Mg4ZnSn (P4/mmm)

Mg4ZnSn was derived from Mg4GaSn (P4/mmm) by replacing Ga by Zn.

r2SCAN: meta-GGA DFT (our DFT code), gave the structure
HSE06: hybrid DFT (our DFT code), relaxed for itself

Computing times, on virtual CPUs of a shared AMD EPYC server
Method | k-points | One run
r2SCAN (our DFT code) | 8×8×6 | 43 s on 1 CPU
r2SCAN+SOC (VASP) | 8×8×6 | not given
rMS-RPBEl (VASP) | 8×8×6 | not given
HSE06 (our DFT code) | 8×8×6 | 1.7 min on 6 CPUs
One run is the wall time to compute the 6-atom cell from scratch, at fixed geometry with those k-points, plus any analysis of its bands, orbitals and charges, which differs between methods.

The plasma energy is the unscreened one, from the bands' slopes on the Fermi surface, which was sampled on a fine grid of its own, and not on the k-mesh. It is not the plasmon's energy, which is shifted by transitions between bands. Among metals that have been measured, Drude fits to optical data mostly come within 10% of such values for simple and noble metals. They are up to about 40% lower for transition metals and their compounds, and lower still for strongly correlated ones. The mean over directions is a root mean square. The resistivity is only the part that phonons cause in a perfect, ordered crystal, by the Boltzmann equation with harmonic phonons and no thermal expansion. In tests, half of 74 compounds measured 1.1 to 2 times r2SCAN's value, or 1.2 to 2.1 times PBEsol's, in part from their defects. A quarter measured more, carbides often several times as much, and a few about a third less than was computed. The mean over directions is the inverse of the mean conductivity, and is near a polycrystal's value. HSE06 tends to make a metal's bands too wide and its moments too large, so a GGA is often nearer to measurement.

Method | Formation energy (eV/atom) | Volume per atom (Å³) | Resistivity from phonons at 300 K (mean over directions), in μΩ cm | Drude plasma energy (mean over directions), in eV
r2SCAN | −0.079 | 23.99 | 10.5 | 5.15
HSE06 | −0.059 | 24.41 | n/a | n/a

It has no band gap in r2SCAN. It has none in HSE06 either.

At 0 K, r2SCAN finds no imaginary vibration in a supercell of 108 atoms.

The crystal is tetragonal (P4/mmm). Its primitive cell in POSCAR format:
Mg4ZnSn
1.0
4.6274 0 0
0 4.6274 0
0 0 6.7207
Mg Zn Sn
4 1 1
Direct
0 0.5 0.2375
0 0.5 0.7625
0.5 0 0.2375
0.5 0 0.7625
0 0 0
0.5 0.5 0.5